Relaxed structures from a DFT study of Co on Mg's site in MgAl2O4 (Fd-3m)

They can include metastable forms and reference structures, such as a clean host or a free molecule. Learned potentials proposed many of the starting structures, and made any amorphous part.

A periodic cell (Al52CoMg25O104, charge +1, atomic moments summing to 3.8 μB), relaxed in r2SCAN:
182
Lattice="12.1271 4.0424 0 4.0424 0 12.1271 0 -12.1271 4.0424" pbc="T T T"
Mg 9.105 1.01 1.009
O 1.909 -2.131 1.91
O 10.008 -2.148 1.92
O 4.158 0.108 1.908
O 12.236 0.1 1.908
Al 2.023 -4.054 2.023
Al 8.093 -2.03 2.025
Al 6.081 -0.008 2.023
Al 12.132 1.993 2.006
O 3.93 -4.152 2.13
O 6.18 -1.915 2.13
O 7.989 -0.115 2.131
O 10.235 2.151 2.118
Mg 7.062 -5.054 3.032
Mg 3.035 -1.012 3.032
Mg 11.117 -1.014 3.032
O 6.167 -8.199 3.934
O 3.929 -5.957 3.933
O 10.234 -4.175 3.946
O 2.126 -4.148 3.931
O 7.984 -1.913 3.933
O 6.181 -0.109 3.928
O 12.028 2.158 3.903
Al 8.072 -8.088 4.038
Al 2.023 -6.056 4.041
O 12.046 -6.001 3.98
Al 4.042 -4.043 4.042
Al 6.069 -2.023 4.043
Al 8.094 0 4.04
Al 10.11 2.026 4.038
Al 10.072 -6.071 4.052
Al 12.131 -4.02 4.056
O 1.907 0.11 4.149
O 10.008 0.119 4.145
O 8.206 1.917 4.143
O 4.157 -10.222 4.153
O 1.908 -7.979 4.154
O 9.992 -7.972 4.155
O 8.182 -6.174 4.155
O 5.951 -3.932 4.154
O 4.154 -2.131 4.151
O 12.237 -2.129 4.157
Mg 5.051 1.007 5.043
Mg 13.133 1.02 5.047
Co 1.011 -11.12 5.052
Mg 5.046 -7.078 5.054
Mg 9.098 -3.039 5.055
O 8.202 0.114 5.947
O 10.006 1.919 5.946
O 5.966 -10.221 5.951
O 8.184 -7.973 5.952
O 1.911 -6.168 5.954
O 9.991 -6.176 5.954
O 4.151 -3.928 5.952
O 12.238 -3.937 5.955
O 5.952 -2.129 5.952
Al 4.077 -10.117 6.054
O 2.103 -10.042 6.128
O 12.046 -8.153 6.128
Al 2.015 -8.061 6.052
Al 10.073 -8.078 6.056
Al 8.07 -6.059 6.07
Al 6.06 -4.039 6.066
Al 4.042 -2.021 6.063
Al 12.123 -2.013 6.07
Al 10.109 0.004 6.062
Al 8.09 2.022 6.057
Al 14.148 4.038 6.073
O 3.913 -8.219 6.16
O 6.164 -5.954 6.175
O 7.972 -4.151 6.178
O 2.128 -1.909 6.172
O 10.215 -1.911 6.173
O 3.931 -0.108 6.168
O 12.019 -0.105 6.172
Mg 7.075 -9.098 7.075
Mg 11.107 -5.05 7.079
Mg 3.031 -5.044 7.073
Mg 7.079 -1.009 7.063
O 2.119 -8.224 7.948
O 3.913 -10.012 7.951
O 10.233 -8.183 7.953
O 7.97 -5.956 7.978
O 6.167 -4.152 7.979
O 3.935 -1.911 7.977
O 12.015 -1.913 7.977
O 10.214 -0.107 7.974
Al 2.014 -10.12 8.108
Al 4.039 -8.092 8.078
Al 12.131 -8.073 8.109
Al 6.056 -6.067 8.084
Al 8.077 -4.04 8.091
Al 10.101 -2.016 8.088
Al 4.041 -0.006 8.075
Al 12.127 0.001 8.087
Al 14.15 2.019 8.086
O 5.944 -7.984 8.185
O 4.141 -6.185 8.185
O 12.237 -6.174 8.192
O 9.989 -3.928 8.2
O 8.185 -2.124 8.203
O 5.955 0.109 8.187
O 14.039 0.11 8.198
O 12.24 1.911 8.199
Mg 9.098 -7.076 9.093
Mg 5.054 -3.026 9.104
Mg 13.14 -3.04 9.088
Mg 9.092 1.008 9.098
O 4.143 -7.989 9.984
O 12.235 -7.975 10.002
O 5.947 -6.184 9.99
O 14.036 -6.177 10
O 8.185 -3.926 10.005
O 9.99 -2.126 10.004
O 4.157 0.108 9.998
O 12.24 0.108 9.997
O 14.04 1.908 9.998
Al 6.059 -8.091 10.098
Al 4.039 -6.074 10.1
Al 12.122 -6.061 10.115
Al 10.102 -4.04 10.112
Al 8.083 -2.018 10.111
Al 6.06 0.009 10.081
Al 14.149 -0.007 10.106
Al 12.128 2.019 10.106
O 6.174 -10 10.205
O 7.973 -8.197 10.209
O 10.214 -5.952 10.216
O 3.935 -4.16 10.216
O 12.019 -4.153 10.218
O 6.163 -1.887 10.243
O 14.259 -1.922 10.216
O 7.958 -0.1 10.238
O 10.215 2.127 10.216
Mg 3.032 -9.101 11.116
Mg 11.117 -9.096 11.126
Mg 7.07 -5.068 11.112
Mg 11.131 -1.019 11.118
Mg 15.155 3.031 11.117
O 7.975 -10 12.013
O 6.169 -8.202 12.011
O 14.258 -8.194 12.022
O 3.934 -5.969 12.017
O 12.017 -5.955 12.022
O 10.216 -4.153 12.021
O 7.957 -1.893 12.029
O 14.263 -0.119 12.02
O 12.023 2.131 12.019
Al 6.068 -10.107 12.115
Al 8.083 -8.087 12.123
Al 10.102 -6.066 12.129
Al 4.042 -4.058 12.122
Al 12.13 -4.047 12.133
Al 6.059 -2.051 12.139
Al 14.152 -2.033 12.13
O 6.146 -0.07 12.062
Al 8.12 0.003 12.135
Al 10.118 2.02 12.121
O 4.154 -10.221 12.233
O 9.993 -7.977 12.238
O 8.191 -6.178 12.237
O 5.955 -3.944 12.237
O 14.048 -3.947 12.248
O 4.154 -2.133 12.235
O 12.245 -2.14 12.244
O 10.011 0.106 12.237
Mg 5.052 -7.09 13.143
Mg 13.138 -7.074 13.144
Mg 9.093 -3.03 13.138
O 5.952 -10.22 14.041
O 8.191 -7.978 14.036
O 9.991 -6.177 14.039
O 12.245 -3.945 14.048
Al 4.049 -10.121 14.126
Al 10.103 -8.088 14.147
Al 8.082 -6.066 14.147
Al 14.152 -4.054 14.155
O 3.944 -8.225 14.287
O 12.017 -8.195 14.26
O 6.168 -5.961 14.259
O 14.277 -5.97 14.281
Mg 7.077 -9.098 15.16

A periodic cell (Al52CoMg25O104, charge -1, atomic moments summing to 1.9 μB), relaxed in r2SCAN:
182
Lattice="12.1271 4.0424 0 4.0424 0 12.1271 0 -12.1271 4.0424" pbc="T T T"
Al 6.068 2.017 0.001
Mg 9.087 1.006 1.007
O 1.912 -2.144 1.912
O 9.986 -2.124 1.904
O 4.168 0.115 1.913
O 12.235 0.104 1.912
Al 2.02 -4.038 2.018
Al 8.08 -2.019 2.019
Al 6.064 0.002 2.02
Al 12.121 2.024 2.022
O 3.936 -4.155 2.131
O 6.172 -1.912 2.132
O 7.973 -0.113 2.134
O 10.191 2.108 2.142
Mg 7.074 -5.05 3.026
Mg 3.01 -0.986 3.007
Mg 11.109 -1.01 3.031
O 6.177 -8.195 3.932
O 3.935 -5.942 3.934
O 11.971 -5.908 3.878
O 2.134 -4.149 3.932
O 10.198 -4.133 3.921
O 7.97 -1.913 3.933
O 6.174 -0.112 3.937
Al 8.085 -8.08 4.042
Al 2.018 -6.056 4.045
Al 10.114 -6.06 4.036
Al 4.041 -4.034 4.038
Al 12.128 -4.049 4.038
Al 6.057 -2.018 4.039
Al 8.082 -0.004 4.046
Al 10.101 2.017 4.045
O 12.007 2.112 3.951
O 9.979 -7.973 4.149
O 8.188 -6.168 4.149
O 5.953 -3.928 4.149
O 4.144 -2.12 4.142
O 4.18 -10.217 4.159
O 1.912 -7.942 4.157
O 12.234 -2.12 4.154
O 1.911 0.114 4.162
O 9.989 0.102 4.162
O 8.187 1.904 4.163
Mg 5.062 -7.065 5.045
Co 1.051 -11.06 5.095
Mg 9.095 -3.025 5.053
Mg 5.06 1.008 5.063
Mg 13.14 1.007 5.056
O 5.966 -10.217 5.959
O 8.187 -7.974 5.954
O 1.913 -6.157 5.96
O 9.984 -6.172 5.952
O 4.152 -3.929 5.951
O 12.241 -3.914 5.955
O 5.952 -2.129 5.95
O 8.191 0.104 5.96
O 9.992 1.905 5.962
Al 4.05 -10.093 6.072
Al 2.034 -8.074 6.07
Al 10.107 -8.09 6.063
Al 8.087 -6.063 6.057
Al 6.065 -4.039 6.061
Al 4.038 -2.019 6.056
Al 12.13 -2.017 6.062
Al 10.105 -0.001 6.069
Al 8.084 2.021 6.069
O 2.199 -9.926 6.231
O 11.963 -8.251 6.206
O 3.963 -8.163 6.186
O 6.176 -5.945 6.172
O 7.975 -4.147 6.169
O 2.13 -1.913 6.176
O 10.217 -1.909 6.175
O 3.932 -0.113 6.172
O 12.018 -0.106 6.179
Mg 11.142 -5.075 7.047
Mg 7.076 -9.093 7.083
Mg 3.037 -5.049 7.08
Mg 7.076 -1.019 7.081
O 3.96 -9.981 8.002
O 2.144 -8.167 8.001
O 10.197 -8.204 7.991
O 7.977 -5.95 7.972
O 6.179 -4.146 7.97
O 3.932 -1.913 7.967
O 12.02 -1.905 7.978
O 10.217 -0.111 7.979
Al 2.033 -10.093 8.088
Al 4.05 -8.076 8.09
Al 12.122 -8.09 8.072
Al 6.069 -6.055 8.087
Al 8.096 -4.046 8.076
Al 10.114 -2.028 8.081
Al 4.045 0.003 8.083
Al 12.128 0.003 8.086
Al 14.153 2.027 8.091
O 5.966 -7.962 8.204
O 4.163 -6.159 8.203
O 12.239 -6.174 8.205
O 10.011 -3.943 8.182
O 8.208 -2.141 8.188
O 5.955 0.105 8.186
O 14.04 0.116 8.198
O 12.24 1.914 8.196
Mg 9.089 -7.073 9.098
Mg 5.05 -3.034 9.089
Mg 13.134 -3.024 9.103
Mg 9.098 1.016 9.094
O 4.161 -7.961 10.005
O 12.234 -7.976 9.998
O 5.962 -6.162 10.002
O 14.037 -6.171 10.002
O 8.206 -3.939 9.985
O 10.004 -2.141 9.987
O 4.15 0.108 9.976
O 12.24 0.115 9.996
O 14.05 1.925 10.006
Al 6.069 -8.077 10.111
Al 14.145 -8.084 10.103
Al 4.045 -6.055 10.11
Al 12.126 -6.067 10.105
Al 10.11 -4.049 10.098
Al 8.088 -2.023 10.104
Al 6.064 -0.002 10.114
Al 14.153 0.012 10.11
Al 12.135 2.029 10.108
O 6.177 -9.992 10.219
O 7.978 -8.193 10.225
O 10.212 -5.958 10.218
O 12.015 -4.153 10.216
O 3.934 -4.149 10.215
O 6.186 -1.933 10.194
O 14.257 -1.901 10.215
O 7.995 -0.119 10.197
O 10.223 2.129 10.213
Mg 3.032 -9.085 11.115
Mg 11.114 -9.096 11.116
Mg 7.084 -5.045 11.12
Mg 11.111 -1.008 11.109
Mg 15.189 3.061 11.145
O 7.975 -9.998 12.016
O 6.174 -8.192 12.017
O 14.256 -8.196 12.012
O 12.011 -5.955 12.017
O 3.931 -5.949 12.017
O 10.212 -4.156 12.015
O 7.996 -1.929 12.008
O 6.212 -0.159 11.968
O 14.254 -0.109 12.016
O 12.017 2.131 12.015
Al 6.059 -10.109 12.128
Al 8.078 -8.091 12.142
Al 10.103 -6.066 12.13
Al 4.043 -4.04 12.13
Al 12.121 -4.041 12.123
Al 6.066 -2.011 12.123
Al 14.144 -2.016 12.123
Al 8.071 0.001 12.125
O 4.148 -10.214 12.227
O 9.991 -7.979 12.243
O 8.193 -6.178 12.244
O 5.956 -3.935 12.236
O 14.028 -3.922 12.228
O 4.153 -2.148 12.237
O 12.228 -2.127 12.231
O 10.003 0.107 12.239
Mg 5.058 -7.066 13.134
Mg 13.135 -7.077 13.133
Mg 9.098 -3.036 13.14
O 5.952 -10.218 14.013
O 9.992 -6.178 14.042
O 12.227 -3.925 14.03
O 8.176 -7.992 14.058
Al 14.146 -4.038 14.144
Al 4.041 -10.103 14.153
O 3.923 -8.171 14.238
Al 10.094 -8.092 14.155
Al 8.079 -6.073 14.156
O 14.238 -5.941 14.236
O 12.011 -8.192 14.254
O 6.174 -5.946 14.258
Mg 7.024 -9.143 15.21

A periodic cell (Al52CoMg25O104, atomic moments summing to 2.9 μB), relaxed in r2SCAN:
182
Lattice="12.1271 4.0424 0 4.0424 0 12.1271 0 -12.1271 4.0424" pbc="T T T"
Mg 9.096 1.012 1.009
O 1.911 -2.133 1.91
O 9.997 -2.132 1.912
O 4.155 0.11 1.91
O 12.236 0.109 1.91
Al 2.021 -4.043 2.02
Al 8.085 -2.021 2.021
Al 6.066 0.001 2.02
Al 12.129 2.019 2.018
O 3.932 -4.153 2.13
O 6.174 -1.91 2.13
O 7.977 -0.109 2.131
O 10.215 2.134 2.13
Mg 7.072 -5.052 3.031
Mg 3.027 -1.006 3.026
Mg 11.115 -1.009 3.031
O 6.173 -8.195 3.933
O 3.932 -5.953 3.933
O 12.011 -5.948 3.927
O 2.13 -4.153 3.931
O 10.217 -4.151 3.933
O 7.975 -1.91 3.932
O 6.174 -0.108 3.932
O 12.018 2.132 3.931
Al 8.083 -8.084 4.042
Al 2.021 -6.063 4.042
Al 10.102 -6.064 4.044
Al 4.041 -4.041 4.04
Al 12.13 -4.038 4.046
Al 6.063 -2.019 4.041
Al 8.086 0.001 4.042
Al 10.106 2.022 4.042
O 9.994 -7.974 4.15
O 4.151 -2.129 4.15
O 4.155 -10.216 4.152
O 1.912 -7.972 4.151
O 8.192 -6.172 4.151
O 5.952 -3.93 4.151
O 12.236 -2.128 4.152
O 1.911 0.11 4.155
O 9.997 0.112 4.152
O 8.195 1.913 4.151
Co 1.009 -11.117 5.053
Mg 5.052 -7.074 5.052
Mg 9.095 -3.031 5.053
Mg 5.053 1.011 5.053
Mg 13.138 1.011 5.052
O 5.954 -10.215 5.953
O 8.191 -7.974 5.953
O 1.912 -6.172 5.954
O 9.993 -6.171 5.953
O 4.15 -3.93 5.952
O 12.235 -3.929 5.955
O 5.952 -2.129 5.952
O 8.194 0.111 5.953
O 9.996 1.913 5.953
Al 4.044 -10.108 6.062
Al 2.018 -8.082 6.061
Al 10.101 -8.081 6.059
Al 8.082 -6.063 6.063
Al 6.062 -4.04 6.062
Al 4.041 -2.019 6.061
Al 12.127 -2.019 6.064
Al 10.106 0.002 6.064
Al 8.085 2.022 6.062
O 2.135 -9.992 6.178
O 3.931 -8.194 6.173
O 12.011 -8.2 6.179
O 6.171 -5.952 6.173
O 7.974 -4.151 6.171
O 2.129 -1.91 6.173
O 10.216 -1.909 6.172
O 3.931 -0.109 6.173
O 12.018 -0.109 6.174
Mg 7.073 -9.095 7.075
Mg 3.032 -5.05 7.074
Mg 11.12 -5.057 7.07
Mg 7.075 -1.011 7.073
O 3.932 -9.996 7.975
O 2.13 -8.195 7.974
O 10.215 -8.194 7.972
O 7.973 -5.954 7.973
O 6.172 -4.151 7.974
O 3.933 -1.91 7.973
O 12.018 -1.909 7.975
O 10.215 -0.108 7.975
Al 2.019 -10.108 8.088
Al 4.042 -8.085 8.084
Al 12.128 -8.083 8.088
Al 6.062 -6.062 8.084
Al 8.085 -4.043 8.082
Al 10.107 -2.021 8.083
Al 4.042 0 8.083
Al 12.127 0.002 8.085
Al 14.149 2.023 8.085
O 5.953 -7.974 8.194
O 4.151 -6.173 8.194
O 12.236 -6.173 8.198
O 9.997 -3.933 8.193
O 8.195 -2.132 8.194
O 5.954 0.11 8.193
O 14.039 0.112 8.196
O 12.238 1.913 8.196
Mg 9.095 -7.073 9.094
Mg 5.052 -3.03 9.095
Mg 13.137 -3.031 9.095
Mg 9.095 1.012 9.095
O 4.151 -7.975 9.995
O 12.235 -7.975 9.998
O 5.953 -6.173 9.996
O 14.037 -6.173 9.998
O 8.195 -3.933 9.994
O 9.997 -2.132 9.995
O 4.151 0.11 9.993
O 12.238 0.112 9.997
O 14.041 1.914 9.998
Al 6.063 -8.084 10.105
Al 14.147 -8.084 10.108
Al 4.041 -6.064 10.105
Al 12.125 -6.063 10.108
Al 10.107 -4.044 10.105
Al 8.085 -2.021 10.105
Al 6.061 0.003 10.103
Al 14.15 0.002 10.107
Al 12.129 2.024 10.107
O 6.173 -9.995 10.215
O 7.975 -8.193 10.215
O 10.214 -5.955 10.217
O 3.934 -4.153 10.215
O 12.018 -4.152 10.217
O 6.174 -1.91 10.214
O 14.257 -1.911 10.216
O 7.974 -0.11 10.215
O 10.217 2.13 10.215
Mg 3.031 -9.094 11.117
Mg 11.115 -9.095 11.118
Mg 7.075 -5.053 11.115
Mg 11.117 -1.011 11.115
Mg 15.165 3.036 11.121
O 7.974 -9.996 12.015
O 6.171 -8.194 12.016
O 14.258 -8.193 12.017
O 3.932 -5.955 12.017
O 12.015 -5.953 12.018
O 10.214 -4.152 12.018
O 7.976 -1.912 12.017
O 6.178 -0.114 12.012
O 14.258 -0.111 12.018
O 12.017 2.132 12.017
Al 6.063 -10.105 12.125
Al 8.083 -8.085 12.127
Al 10.104 -6.064 12.128
Al 4.042 -4.044 12.126
Al 12.126 -4.042 12.127
Al 6.063 -2.023 12.127
Al 14.148 -2.022 12.127
Al 8.087 0.002 12.128
Al 10.107 2.022 12.126
O 4.152 -10.215 12.236
O 9.994 -7.976 12.238
O 8.192 -6.174 12.238
O 5.954 -3.933 12.236
O 14.038 -3.933 12.238
O 4.153 -2.134 12.236
O 12.236 -2.13 12.237
O 9.997 0.11 12.236
Mg 5.053 -7.074 13.137
Mg 13.136 -7.074 13.137
Mg 9.095 -3.032 13.138
O 5.954 -10.214 14.036
O 8.192 -7.977 14.039
O 9.994 -6.175 14.04
O 12.237 -3.933 14.039
Al 4.044 -10.107 14.146
Al 10.104 -8.086 14.149
Al 8.083 -6.065 14.15
Al 14.148 -4.043 14.148
O 3.933 -8.193 14.26
O 12.016 -8.193 14.258
O 6.172 -5.952 14.258
O 14.258 -5.954 14.258
Mg 7.07 -9.1 15.164

A periodic cell (Al52CoMg25O104, charge +2, atomic moments summing to 4.7 μB), relaxed in r2SCAN:
182
Lattice="12.1271 4.0424 0 4.0424 0 12.1271 0 -12.1271 4.0424" pbc="T T T"
Mg 9.112 1.012 1.006
O 10.016 -2.157 1.925
O 1.907 -2.132 1.901
O 4.155 0.109 1.905
O 12.24 0.091 1.905
Al 2.028 -4.065 2.022
Al 8.099 -2.033 2.03
Al 6.096 -0.013 2.024
Al 12.139 1.96 2.007
O 3.927 -4.156 2.129
O 6.184 -1.915 2.128
O 8 -0.114 2.129
O 10.257 2.17 2.106
Mg 7.054 -5.054 3.03
Mg 3.035 -1.017 3.035
Mg 11.115 -1.014 3.032
O 6.163 -8.203 3.937
O 3.925 -5.954 3.935
O 2.126 -4.145 3.927
O 7.989 -1.913 3.933
O 6.186 -0.106 3.924
O 12.042 2.17 3.891
Al 8.064 -8.088 4.036
Al 2.027 -6.045 4.042
O 12.092 -6.03 4.006
O 10.256 -4.193 3.959
Al 4.046 -4.039 4.042
Al 6.071 -2.023 4.043
Al 8.101 0.001 4.036
Al 10.117 2.028 4.036
Al 10.046 -6.074 4.056
Al 12.137 -3.986 4.057
O 4.155 -2.127 4.147
O 1.902 0.114 4.149
O 10.019 0.129 4.141
O 8.219 1.923 4.133
O 4.15 -10.228 4.157
O 1.905 -7.98 4.161
O 9.999 -7.968 4.159
O 8.178 -6.173 4.156
O 5.953 -3.93 4.153
O 12.238 -2.119 4.16
Mg 5.049 1.004 5.036
Co 1.012 -11.12 5.051
Mg 5.041 -7.079 5.054
Mg 9.1 -3.04 5.056
Mg 13.137 1.02 5.051
O 5.955 -2.127 5.95
O 8.209 0.122 5.939
O 10.013 1.929 5.937
O 5.97 -10.225 5.95
O 8.18 -7.971 5.952
O 1.908 -6.159 5.957
O 9.996 -6.176 5.952
O 4.149 -3.927 5.95
O 12.238 -3.935 5.954
O 2.057 -10.073 6.1
Al 4.101 -10.123 6.051
O 3.891 -8.239 6.148
Al 10.048 -8.072 6.053
O 12.091 -8.123 6.099
Al 2.007 -8.027 6.056
Al 8.059 -6.054 6.073
Al 6.056 -4.036 6.065
Al 4.044 -2.023 6.058
Al 12.118 -1.998 6.076
Al 10.112 0.011 6.063
Al 14.149 4.034 6.085
O 6.16 -5.954 6.174
O 7.972 -4.152 6.179
O 2.129 -1.906 6.175
O 10.214 -1.907 6.172
O 3.927 -0.107 6.165
O 12.018 -0.098 6.176
Mg 7.087 -1.007 7.049
Mg 7.075 -9.098 7.075
Mg 3.033 -5.035 7.076
Mg 11.102 -5.041 7.089
O 3.891 -10.023 7.934
O 2.104 -8.237 7.937
O 10.254 -8.172 7.935
O 7.969 -5.957 7.976
O 6.165 -4.152 7.979
O 3.936 -1.907 7.973
O 12.012 -1.91 7.978
O 10.211 -0.104 7.977
Al 2.006 -10.119 8.142
Al 4.033 -8.094 8.074
Al 12.135 -8.074 8.144
Al 6.051 -6.067 8.079
Al 8.072 -4.038 8.094
Al 10.097 -2.011 8.092
Al 4.041 -0.009 8.065
Al 12.127 0.005 8.093
Al 14.149 2.015 8.091
O 5.933 -7.99 8.173
O 4.132 -6.193 8.178
O 12.236 -6.178 8.195
O 9.983 -3.922 8.208
O 8.179 -2.116 8.21
O 5.958 0.109 8.174
O 14.038 0.109 8.2
O 12.241 1.912 8.203
Mg 9.101 -7.073 9.091
Mg 5.05 -3.028 9.1
Mg 13.135 -3.038 9.089
Mg 9.09 1.012 9.101
O 4.138 -7.997 9.971
O 12.234 -7.974 10.012
O 5.939 -6.191 9.981
O 14.032 -6.178 10.01
O 8.178 -3.92 10.011
O 9.981 -2.119 10.013
Al 6.057 0.008 10.043
O 4.162 0.112 9.998
O 12.241 0.107 10.002
O 14.044 1.906 10.003
Al 8.094 -10.1 10.092
Al 6.06 -8.093 10.09
Al 4.034 -6.08 10.096
Al 12.115 -6.057 10.13
Al 10.1 -4.036 10.118
Al 8.079 -2.018 10.111
Al 14.149 -0.009 10.107
Al 12.133 2.017 10.107
O 6.175 -10 10.192
O 7.974 -8.196 10.202
O 10.213 -5.951 10.219
O 3.936 -4.165 10.215
O 12.019 -4.153 10.222
O 14.257 -1.927 10.216
O 10.218 2.125 10.221
O 6.151 -1.875 10.252
O 7.939 -0.09 10.254
Mg 3.032 -9.096 11.115
Mg 11.115 -9.099 11.137
Mg 7.069 -5.081 11.104
Mg 11.143 -1.026 11.122
Mg 15.156 3.026 11.113
O 7.976 -10.001 12.006
O 6.167 -8.205 12.004
O 14.263 -8.193 12.027
O 3.935 -5.98 12.015
O 12.016 -5.956 12.031
O 10.213 -4.15 12.025
O 7.937 -1.877 12.039
O 14.267 -0.125 12.023
O 12.027 2.135 12.022
Al 6.074 -10.105 12.096
Al 8.084 -8.086 12.12
Al 10.098 -6.065 12.134
Al 4.04 -4.076 12.116
Al 12.128 -4.051 12.14
Al 6.055 -2.087 12.133
Al 14.155 -2.04 12.131
O 6.101 -0.04 12.089
Al 8.148 0.004 12.136
Al 10.126 2.019 12.12
O 4.158 -10.221 12.222
O 9.992 -7.976 12.239
O 8.188 -6.18 12.237
O 5.953 -3.956 12.233
O 4.159 -2.137 12.239
O 10.018 0.104 12.238
O 14.051 -3.956 12.258
O 12.252 -2.149 12.252
Mg 5.058 -7.093 13.141
Mg 9.09 -3.029 13.141
Mg 13.14 -7.076 13.15
O 5.953 -10.224 14.036
O 8.188 -7.982 14.035
O 9.989 -6.181 14.041
Al 4.057 -10.121 14.09
Al 10.1 -8.089 14.145
Al 8.084 -6.072 14.147
O 12.255 -3.952 14.058
Al 14.156 -4.056 14.158
O 3.958 -8.238 14.3
O 12.016 -8.194 14.266
O 6.168 -5.965 14.264
O 14.299 -5.98 14.3
Mg 7.078 -9.094 15.156

A periodic cell (Al24CoMg11O48, charge +2, net moment 5 μB), relaxed in HSE06:
84
Lattice="-8.0847 -4.0424 4.0424 -4.0424 4.0424 8.0847 -4.0424 8.0847 -4.0424" pbc="T T T"
Al -4.026 5.989 -2.034
O -5.906 6.201 -1.939
O -4.117 6.21 -0.157
O -5.909 7.995 -0.152
Al -2.077 1.999 0.013
O -10.08 4.01 -0.021
Al -8.022 4.059 0.007
Al -6.037 6.077 -0.02
O -3.942 1.9 0.116
O -6.149 4.173 0.096
O -7.962 5.962 0.097
Mg -7.084 1.009 1.023
Co -11.114 5.051 1.009
Mg -7.072 9.094 1.002
O -3.943 0.11 1.908
O -10.211 1.884 1.911
O -2.124 1.898 1.904
O -7.972 4.169 1.894
O -6.147 5.964 1.883
Al -2.078 0.007 2.004
Al -4.054 2.023 2.023
O -12.143 4.01 2.042
Al -6.04 4.045 2.015
O -10.081 6.09 2.041
Al -8.02 6.057 1.998
O -5.959 2.141 2.126
O -4.142 3.932 2.114
O -8.228 7.937 2.107
O -8.175 -0.158 2.168
Mg -5.061 -1.003 3.022
Mg -9.093 3.045 3.029
Mg -5.035 7.056 3.028
O -9.954 -0.158 3.947
O -4.152 2.132 3.927
O -5.947 3.948 3.918
O -8.234 6.147 3.888
O -10.016 7.937 3.894
O -8.104 -2.003 4.018
Al -6.06 2.045 4.032
Al -4.04 4.036 4.02
Al -8.093 8.05 4.03
Al -8.071 0.065 4.051
O -7.974 1.933 4.149
Al -12.115 4.059 4.101
Al -10.125 6.057 4.102
O -6.179 0.114 4.153
O -10.228 4.169 4.151
O -12.026 5.962 4.161
O -6.176 8.149 4.158
O -7.97 9.968 4.153
Mg -11.1 1.009 5.038
Mg -7.073 5.051 5.05
Mg -11.12 9.094 5.051
O -7.97 0.114 5.943
O -6.177 1.933 5.945
O -7.964 8.149 5.947
Al -6.077 0.068 6.046
O -3.922 4.149 5.954
O -12.027 4.173 5.973
O -10.239 5.964 5.975
Al -8.09 2.045 6.062
Al -10.108 4.045 6.082
Al -12.142 6.077 6.085
Al -6.048 8.044 6.074
O -9.996 2.141 6.163
O -8.204 3.948 6.176
O -5.911 6.136 6.212
O -14.061 6.201 6.216
O -12.274 7.995 6.214
Mg -9.1 -1.003 7.061
Mg -5.052 3.029 7.071
Mg -9.094 7.056 7.088
O -8.196 2.132 7.971
O -10.009 3.932 7.98
O -12.28 6.21 8.005
Al -10.1 2.023 8.068
Al -8.102 4.036 8.083
Al -14.156 5.989 8.097
O -10.215 0.11 8.179
O -12.006 1.9 8.18
O -6.168 4.15 8.2
Al -10.119 0.007 10.044
O -10.219 1.898 9.999
Al -12.109 1.999 10.045

A periodic cell (Al24CoMg11O48, charge +1, net moment 4 μB), relaxed in HSE06:
84
Lattice="-8.0847 -4.0424 4.0424 -4.0424 4.0424 8.0847 -4.0424 8.0847 -4.0424" pbc="T T T"
Al -4.029 6.025 -2.034
O -5.926 6.183 -1.928
O -10.043 3.961 -0.061
O -4.135 6.188 -0.139
O -5.927 7.981 -0.136
Al -2.039 2.011 0.007
Al -8.06 4.049 0.005
Al -6.051 6.065 -0.013
O -3.929 1.907 0.115
O -6.165 4.158 0.102
O -7.969 5.958 0.101
Mg -7.08 1.01 1.015
Co -11.115 5.049 1.007
Mg -7.069 9.091 1.003
O -3.931 0.11 1.907
O -10.21 1.891 1.913
O -2.126 1.904 1.905
O -7.973 4.159 1.9
O -6.163 5.96 1.893
Al -2.04 0.001 2.009
Al -4.047 2.023 2.023
Al -6.052 4.045 2.017
Al -8.059 6.059 2.004
O -8.184 -0.133 2.149
O -5.955 2.137 2.126
O -4.146 3.934 2.122
O -12.182 3.962 2.079
O -10.044 6.138 2.078
O -8.212 7.955 2.116
Mg -5.056 -1.004 3.026
Mg -9.094 3.037 3.028
Mg -5.042 7.062 3.028
O -9.973 -0.133 3.938
O -4.149 2.133 3.931
O -5.949 3.943 3.924
O -8.219 6.16 3.903
O -10.006 7.955 3.91
O -8.141 -1.95 3.981
Al -8.075 0.029 4.047
Al -6.059 2.036 4.034
Al -4.041 4.041 4.032
Al -8.088 8.064 4.034
O -6.175 0.119 4.149
O -7.972 1.919 4.15
Al -12.118 4.049 4.062
O -10.223 4.159 4.149
Al -10.119 6.058 4.063
O -7.975 9.974 4.147
O -12.022 5.957 4.154
O -6.173 8.17 4.152
Mg -11.107 1.01 5.043
Mg -7.073 5.057 5.049
Mg -11.12 9.09 5.054
O -7.973 0.119 5.948
O -6.176 1.918 5.947
O -7.97 8.17 5.949
O -12.021 4.158 5.957
O -3.925 4.151 5.954
O -10.229 5.96 5.959
Al -6.072 0.03 6.05
Al -8.088 2.037 6.063
Al -10.105 4.045 6.071
Al -12.135 6.065 6.071
Al -6.055 8.062 6.067
O -9.997 2.137 6.168
O -8.198 3.943 6.173
O -14.05 6.184 6.197
O -5.928 6.156 6.194
O -12.26 7.98 6.196
Mg -9.097 -1.005 7.065
Mg -5.052 3.029 7.071
Mg -9.094 7.062 7.081
O -8.192 2.133 7.973
O -10 3.934 7.977
O -12.262 6.189 7.987
Al -10.1 2.022 8.077
Al -8.091 4.041 8.081
Al -14.156 6.025 8.094
O -10.215 0.109 8.19
O -12.008 1.907 8.193
O -6.169 4.151 8.198
O -10.217 1.905 9.997
Al -10.115 0.003 10.081
Al -12.115 2.01 10.083
